Relaxed structures: ZrCu2Ga

A uniaxial stress strained ZrCu2Ga along [111]. Positive strain is tensile. The atoms and the rest of the lattice relaxed, so that the only stress is the imposed one.

ZrCu2Ga (Fm-3m), relaxed in LDA (GPAW):
{"group": "Fm-3m", "cell": {"a": 6.086}, "sites": [["Cu", "8c", 0.25, 0.25, 0.25], ["Ga", "4b", 0, 0, 0.5], ["Zr", "4a", 0, 0, 0]]}

ZrCu2Ga (Fm-3m), relaxed in SCAN+rVV10 (VASP):
{"group": "Fm-3m", "cell": {"a": 6.144}, "sites": [["Cu", "8c", 0.25, 0.25, 0.25], ["Ga", "4b", 0, 0, 0.5], ["Zr", "4a", 0, 0, 0]]}

ZrCu2Ga (Fm-3m), relaxed in r2SCAN+rVV10+SOC (our DFT code):
{"group": "Fm-3m", "cell": {"a": 6.158}, "sites": [["Cu", "8c", 0.25, 0.25, 0.25], ["Ga", "4b", 0, 0, 0.5], ["Zr", "4a", 0, 0, 0]]}

ZrCu2Ga (Fm-3m), relaxed in optB88-vdW (SIESTA):
{"group": "Fm-3m", "cell": {"a": 6.222}, "sites": [["Cu", "8c", 0.25, 0.25, 0.25], ["Ga", "4b", 0, 0, 0.5], ["Zr", "4a", 0, 0, 0]]}

ZrCu2Ga (Fm-3m), -0.75% uniaxial strain along [111], relaxed in r2SCAN (our DFT code):
{"group": "R-3m", "cell": {"a": 4.38, "c": 10.624}, "sites": [["Cu", "6c", 0, 0, 0.2512], ["Ga", "3b", 0, 0, 0.5], ["Zr", "3a", 0, 0, 0]]}

ZrCu2Ga (Fm-3m), -0.75% uniaxial strain along [111], relaxed in PBEsol (our DFT code):
{"group": "R-3m", "cell": {"a": 4.356, "c": 10.565}, "sites": [["Cu", "6c", 0, 0, 0.2512], ["Ga", "3b", 0, 0, 0.5], ["Zr", "3a", 0, 0, 0]]}

ZrCu2Ga (Fm-3m), -0.75% uniaxial strain along [111], relaxed in SCAN+rVV10 (VASP):
{"group": "R-3m", "cell": {"a": 4.358, "c": 10.562}, "sites": [["Cu", "6c", 0, 0, 0.252], ["Ga", "3b", 0, 0, 0.5], ["Zr", "3a", 0, 0, 0]]}

ZrCu2Ga (Fm-3m), -0.75% uniaxial strain along [111], relaxed in r2SCAN+rVV10+SOC (our DFT code):
{"group": "R-3m", "cell": {"a": 4.365, "c": 10.587}, "sites": [["Cu", "6c", 0, 0, 0.2512], ["Ga", "3b", 0, 0, 0.5], ["Zr", "3a", 0, 0, 0]]}

ZrCu2Ga (Fm-3m), -0.75% uniaxial strain along [111], relaxed in HSE06 (our DFT code):
{"group": "R-3m", "cell": {"a": 4.399, "c": 10.671}, "sites": [["Cu", "6c", 0, 0, 0.2512], ["Ga", "3b", 0, 0, 0.5], ["Zr", "3a", 0, 0, 0]]}

ZrCu2Ga (Fm-3m), -0.75% uniaxial strain along [111], relaxed in HISS+SOC (our DFT code):
{"group": "R-3m", "cell": {"a": 4.386, "c": 10.64}, "sites": [["Cu", "6c", 0, 0, 0.2512], ["Ga", "3b", 0, 0, 0.5], ["Zr", "3a", 0, 0, 0]]}

ZrCu2Ga (Fm-3m), -0.75% uniaxial strain along [111], relaxed in optB88-vdW (SIESTA):
{"group": "R-3m", "cell": {"a": 4.409, "c": 10.695}, "sites": [["Cu", "6c", 0, 0, 0.2509], ["Ga", "3b", 0, 0, 0.5], ["Zr", "3a", 0, 0, 0]]}

ZrCu2Ga (Fm-3m), -1.5% uniaxial strain along [111], relaxed in r2SCAN (our DFT code):
{"group": "R-3m", "cell": {"a": 4.39, "c": 10.544}, "sites": [["Cu", "6c", 0, 0, 0.2523], ["Ga", "3b", 0, 0, 0.5], ["Zr", "3a", 0, 0, 0]]}

ZrCu2Ga (Fm-3m), -1.5% uniaxial strain along [111], relaxed in PBEsol (our DFT code):
{"group": "R-3m", "cell": {"a": 4.366, "c": 10.485}, "sites": [["Cu", "6c", 0, 0, 0.2523], ["Ga", "3b", 0, 0, 0.5], ["Zr", "3a", 0, 0, 0]]}

ZrCu2Ga (Fm-3m), -1.5% uniaxial strain along [111], relaxed in SCAN+rVV10 (VASP):
{"group": "R-3m", "cell": {"a": 4.365, "c": 10.483}, "sites": [["Cu", "6c", 0, 0, 0.2525], ["Ga", "3b", 0, 0, 0.5], ["Zr", "3a", 0, 0, 0]]}

ZrCu2Ga (Fm-3m), -1.5% uniaxial strain along [111], relaxed in r2SCAN+rVV10+SOC (our DFT code):
{"group": "R-3m", "cell": {"a": 4.374, "c": 10.507}, "sites": [["Cu", "6c", 0, 0, 0.2522], ["Ga", "3b", 0, 0, 0.5], ["Zr", "3a", 0, 0, 0]]}

ZrCu2Ga (Fm-3m), -1.5% uniaxial strain along [111], relaxed in HSE06 (our DFT code):
{"group": "R-3m", "cell": {"a": 4.408, "c": 10.591}, "sites": [["Cu", "6c", 0, 0, 0.2522], ["Ga", "3b", 0, 0, 0.5], ["Zr", "3a", 0, 0, 0]]}

ZrCu2Ga (Fm-3m), -1.5% uniaxial strain along [111], relaxed in HISS+SOC (our DFT code):
{"group": "R-3m", "cell": {"a": 4.395, "c": 10.56}, "sites": [["Cu", "6c", 0, 0, 0.2523], ["Ga", "3b", 0, 0, 0.5], ["Zr", "3a", 0, 0, 0]]}

ZrCu2Ga (Fm-3m), -1.5% uniaxial strain along [111], relaxed in optB88-vdW (SIESTA):
{"group": "R-3m", "cell": {"a": 4.418, "c": 10.614}, "sites": [["Cu", "6c", 0, 0, 0.252], ["Ga", "3b", 0, 0, 0.5], ["Zr", "3a", 0, 0, 0]]}

ZrCu2Ga (Fm-3m), -2.25% uniaxial strain along [111], relaxed in r2SCAN (our DFT code):
{"group": "R-3m", "cell": {"a": 4.4, "c": 10.463}, "sites": [["Cu", "6c", 0, 0, 0.2533], ["Ga", "3b", 0, 0, 0.5], ["Zr", "3a", 0, 0, 0]]}

ZrCu2Ga (Fm-3m), -2.25% uniaxial strain along [111], relaxed in PBEsol (our DFT code):
{"group": "R-3m", "cell": {"a": 4.375, "c": 10.405}, "sites": [["Cu", "6c", 0, 0, 0.2532], ["Ga", "3b", 0, 0, 0.5], ["Zr", "3a", 0, 0, 0]]}

ZrCu2Ga (Fm-3m), -2.25% uniaxial strain along [111], relaxed in LDA (GPAW):
{"group": "R-3m", "cell": {"a": 4.333, "c": 10.304}, "sites": [["Cu", "6c", 0, 0, 0.2531], ["Ga", "3b", 0, 0, 0.5], ["Zr", "3a", 0, 0, 0]]}

ZrCu2Ga (Fm-3m), -2.25% uniaxial strain along [111], relaxed in SCAN+rVV10 (VASP):
{"group": "R-3m", "cell": {"a": 4.373, "c": 10.403}, "sites": [["Cu", "6c", 0, 0, 0.2527], ["Ga", "3b", 0, 0, 0.5], ["Zr", "3a", 0, 0, 0]]}

ZrCu2Ga (Fm-3m), -2.25% uniaxial strain along [111], relaxed in r2SCAN+rVV10+SOC (our DFT code):
{"group": "R-3m", "cell": {"a": 4.384, "c": 10.427}, "sites": [["Cu", "6c", 0, 0, 0.2532], ["Ga", "3b", 0, 0, 0.5], ["Zr", "3a", 0, 0, 0]]}

ZrCu2Ga (Fm-3m), -2.25% uniaxial strain along [111], relaxed in HSE06 (our DFT code):
{"group": "R-3m", "cell": {"a": 4.417, "c": 10.51}, "sites": [["Cu", "6c", 0, 0, 0.2532], ["Ga", "3b", 0, 0, 0.5], ["Zr", "3a", 0, 0, 0]]}

ZrCu2Ga (Fm-3m), -2.25% uniaxial strain along [111], relaxed in HISS+SOC (our DFT code):
{"group": "R-3m", "cell": {"a": 4.404, "c": 10.479}, "sites": [["Cu", "6c", 0, 0, 0.2532], ["Ga", "3b", 0, 0, 0.5], ["Zr", "3a", 0, 0, 0]]}

ZrCu2Ga (Fm-3m), -2.25% uniaxial strain along [111], relaxed in optB88-vdW (SIESTA):
{"group": "R-3m", "cell": {"a": 4.428, "c": 10.534}, "sites": [["Cu", "6c", 0, 0, 0.2527], ["Ga", "3b", 0, 0, 0.5], ["Zr", "3a", 0, 0, 0]]}

ZrCu2Ga (Fm-3m), -2.25% uniaxial strain along [111], other dimensions held, relaxed in r2SCAN (our DFT code):
{"group": "R-3m", "cell": {"a": 4.37, "c": 10.463}, "sites": [["Cu", "6c", 0, 0, 0.2525], ["Ga", "3b", 0, 0, 0.5], ["Zr", "3a", 0, 0, 0]]}

ZrCu2Ga (Fm-3m), -2.25% uniaxial strain along [111], other dimensions held, relaxed in PBEsol (our DFT code):
{"group": "R-3m", "cell": {"a": 4.346, "c": 10.405}, "sites": [["Cu", "6c", 0, 0, 0.2525], ["Ga", "3b", 0, 0, 0.5], ["Zr", "3a", 0, 0, 0]]}

ZrCu2Ga (Fm-3m), -2.25% uniaxial strain along [111], other dimensions held, relaxed in SCAN+rVV10 (VASP):
{"group": "R-3m", "cell": {"a": 4.345, "c": 10.403}, "sites": [["Cu", "6c", 0, 0, 0.2528], ["Ga", "3b", 0, 0, 0.5], ["Zr", "3a", 0, 0, 0]]}

ZrCu2Ga (Fm-3m), -2.25% uniaxial strain along [111], other dimensions held, relaxed in r2SCAN+rVV10+SOC (our DFT code):
{"group": "R-3m", "cell": {"a": 4.355, "c": 10.427}, "sites": [["Cu", "6c", 0, 0, 0.2525], ["Ga", "3b", 0, 0, 0.5], ["Zr", "3a", 0, 0, 0]]}

ZrCu2Ga (Fm-3m), -2.25% uniaxial strain along [111], other dimensions held, relaxed in HSE06 (our DFT code):
{"group": "R-3m", "cell": {"a": 4.39, "c": 10.51}, "sites": [["Cu", "6c", 0, 0, 0.2525], ["Ga", "3b", 0, 0, 0.5], ["Zr", "3a", 0, 0, 0]]}

ZrCu2Ga (Fm-3m), -2.25% uniaxial strain along [111], other dimensions held, relaxed in HISS+SOC (our DFT code):
{"group": "R-3m", "cell": {"a": 4.377, "c": 10.479}, "sites": [["Cu", "6c", 0, 0, 0.2526], ["Ga", "3b", 0, 0, 0.5], ["Zr", "3a", 0, 0, 0]]}

ZrCu2Ga (Fm-3m), -2.25% uniaxial strain along [111], other dimensions held, relaxed in optB88-vdW (SIESTA):
{"group": "R-3m", "cell": {"a": 4.399, "c": 10.534}, "sites": [["Cu", "6c", 0, 0, 0.2521], ["Ga", "3b", 0, 0, 0.5], ["Zr", "3a", 0, 0, 0]]}
